Relaxed structures: BaCuB2O5

Biaxial strain was applied to BaCuB2O5 in the (001) plane. Positive strain is tensile. The atoms and the rest of the lattice relaxed, so that the only stress is the imposed one.

BaCuB2O5 (C2), +1.5% biaxial strain in the (001) plane, spin-polarized, relaxed in PBE (VASP):
{"group": "C2", "cell": {"a": 6.591, "b": 9.392, "c": 4.044, "beta": 96.7}, "sites": [["B", "4c", 0.1792, 0.6922, 0.4085], ["Ba", "2a", 0, 0.9942, 0], ["Cu", "2b", 0, 0.4096, 0.5], ["O", "2b", 0, 0.7596, 0.5], ["O", "4c", 0.1885, 0.2729, 0.7461], ["O", "4c", 0.2163, 0.5499, 0.469]]}

BaCuB2O5 (C2), +3% biaxial strain in the (001) plane, spin-polarized, relaxed in PBE (VASP):
{"group": "C2", "cell": {"a": 6.689, "b": 9.531, "c": 3.972, "beta": 96.85}, "sites": [["B", "4c", 0.1787, 0.692, 0.4119], ["Ba", "2a", 0, 0.9921, 0], ["Cu", "2b", 0, 0.4109, 0.5], ["O", "2b", 0, 0.7577, 0.5], ["O", "4c", 0.1891, 0.2734, 0.7359], ["O", "4c", 0.2138, 0.5509, 0.4679]]}

BaCuB2O5 (C2), +4.5% biaxial strain in the (001) plane, spin-polarized, relaxed in PBE (VASP):
{"group": "C2", "cell": {"a": 6.786, "b": 9.67, "c": 3.911, "beta": 97.23}, "sites": [["B", "4c", 0.1782, 0.6919, 0.4158], ["Ba", "2a", 0, 0.9885, 0], ["Cu", "2b", 0, 0.4123, 0.5], ["O", "2b", 0, 0.7558, 0.5], ["O", "4c", 0.1907, 0.2744, 0.7245], ["O", "4c", 0.2118, 0.552, 0.4667]]}

BaCuB2O5 (C2), +4.5% biaxial strain in the (001) plane, other dimensions held, spin-polarized, relaxed in PBE (VASP):
{"group": "C2", "cell": {"a": 6.786, "b": 9.67, "c": 4.127, "beta": 96.99}, "sites": [["B", "4c", 0.1788, 0.6917, 0.4201], ["Ba", "2a", 0, 0.9883, 0], ["Cu", "2b", 0, 0.4127, 0.5], ["O", "2b", 0, 0.7554, 0.5], ["O", "4c", 0.191, 0.2745, 0.7165], ["O", "4c", 0.2141, 0.5521, 0.4732]]}
